Relaxed structures: ZrPtSe4

Hydrostatic pressure was applied to ZrPtSe4. The atoms and the lattice relaxed at each pressure.

ZrPtSe4 (P2/m), unstable to distortion according to a learned potential, relaxed in PBE+D3(BJ) (VASP):
{"group": "P2/m", "cell": {"a": 5.889, "b": 3.758, "c": 6.024, "beta": 93.2}, "sites": [["Pt", "1f", 0, 0.5, 0.5], ["Se", "2m", 0.2581, 0, 0.6504], ["Se", "2n", 0.2786, 0.5, 0.1815], ["Zr", "1a", 0, 0, 0]]}

ZrPtSe4 (P2/m), at 1.5 GPa, relaxed in PBE+D3(BJ) (VASP):
{"group": "P2/m", "cell": {"a": 5.778, "b": 3.741, "c": 5.959, "beta": 93.51}, "sites": [["Pt", "1f", 0, 0.5, 0.5], ["Se", "2m", 0.2641, 0, 0.6515], ["Se", "2n", 0.2857, 0.5, 0.181], ["Zr", "1a", 0, 0, 0]]}

ZrPtSe4 (P2/m), at 3 GPa, relaxed in PBE+D3(BJ) (VASP):
{"group": "P2/m", "cell": {"a": 5.692, "b": 3.725, "c": 5.897, "beta": 93.54}, "sites": [["Pt", "1f", 0, 0.5, 0.5], ["Se", "2m", 0.2687, 0, 0.6513], ["Se", "2n", 0.2925, 0.5, 0.1781], ["Zr", "1a", 0, 0, 0]]}

ZrPtSe4 (P2/m), at 6 GPa, relaxed in PBE+D3(BJ) (VASP):
{"group": "P2/m", "cell": {"a": 5.584, "b": 3.691, "c": 5.771, "beta": 93.36}, "sites": [["Pt", "1f", 0, 0.5, 0.5], ["Se", "2m", 0.2748, 0, 0.6486], ["Se", "2n", 0.3051, 0.5, 0.1691], ["Zr", "1a", 0, 0, 0]]}
